Relaxed structures: ScIn2AlN4

Hydrostatic pressure was applied to ScIn2AlN4. The atoms and the lattice relaxed at each pressure.

ScIn2AlN4 (R-3m), relaxed in r2SCAN (VASP):
{"group": "R-3m", "cell": {"a": 3.174, "c": 31.042}, "sites": [["Al", "3b", 0, 0, 0.5], ["In", "6c", 0, 0, 0.2479], ["N", "6c", 0, 0, 0.1313], ["N", "6c", 0, 0, 0.3742], ["Sc", "3a", 0, 0, 0]]}

ScIn2AlN4 (R-3m), at 2 GPa, relaxed in r2SCAN (VASP):
{"group": "R-3m", "cell": {"a": 3.164, "c": 30.945}, "sites": [["Al", "3b", 0, 0, 0.5], ["In", "6c", 0, 0, 0.2478], ["N", "6c", 0, 0, 0.1313], ["N", "6c", 0, 0, 0.3743], ["Sc", "3a", 0, 0, 0]]}

ScIn2AlN4 (R-3m), at 2 GPa, relaxed in PBEsol (VASP):
{"group": "R-3m", "cell": {"a": 3.157, "c": 30.806}, "sites": [["Al", "3b", 0, 0, 0.5], ["In", "6c", 0, 0, 0.2481], ["N", "6c", 0, 0, 0.1312], ["N", "6c", 0, 0, 0.3739], ["Sc", "3a", 0, 0, 0]]}

ScIn2AlN4 (R-3m), at 4 GPa, relaxed in r2SCAN (VASP):
{"group": "R-3m", "cell": {"a": 3.154, "c": 30.852}, "sites": [["Al", "3b", 0, 0, 0.5], ["In", "6c", 0, 0, 0.2478], ["N", "6c", 0, 0, 0.1313], ["N", "6c", 0, 0, 0.3743], ["Sc", "3a", 0, 0, 0]]}

ScIn2AlN4 (R-3m), at 4 GPa, relaxed in PBEsol (VASP):
{"group": "R-3m", "cell": {"a": 3.147, "c": 30.71}, "sites": [["Al", "3b", 0, 0, 0.5], ["In", "6c", 0, 0, 0.2481], ["N", "6c", 0, 0, 0.1313], ["N", "6c", 0, 0, 0.3739], ["Sc", "3a", 0, 0, 0]]}

ScIn2AlN4 (R-3m), at 8 GPa, relaxed in r2SCAN (VASP):
{"group": "R-3m", "cell": {"a": 3.137, "c": 30.676}, "sites": [["Al", "3b", 0, 0, 0.5], ["In", "6c", 0, 0, 0.2478], ["N", "6c", 0, 0, 0.1314], ["N", "6c", 0, 0, 0.3743], ["Sc", "3a", 0, 0, 0]]}

ScIn2AlN4 (R-3m), at 8 GPa, relaxed in PBEsol (VASP):
{"group": "R-3m", "cell": {"a": 3.129, "c": 30.529}, "sites": [["Al", "3b", 0, 0, 0.5], ["In", "6c", 0, 0, 0.2481], ["N", "6c", 0, 0, 0.1313], ["N", "6c", 0, 0, 0.3739], ["Sc", "3a", 0, 0, 0]]}
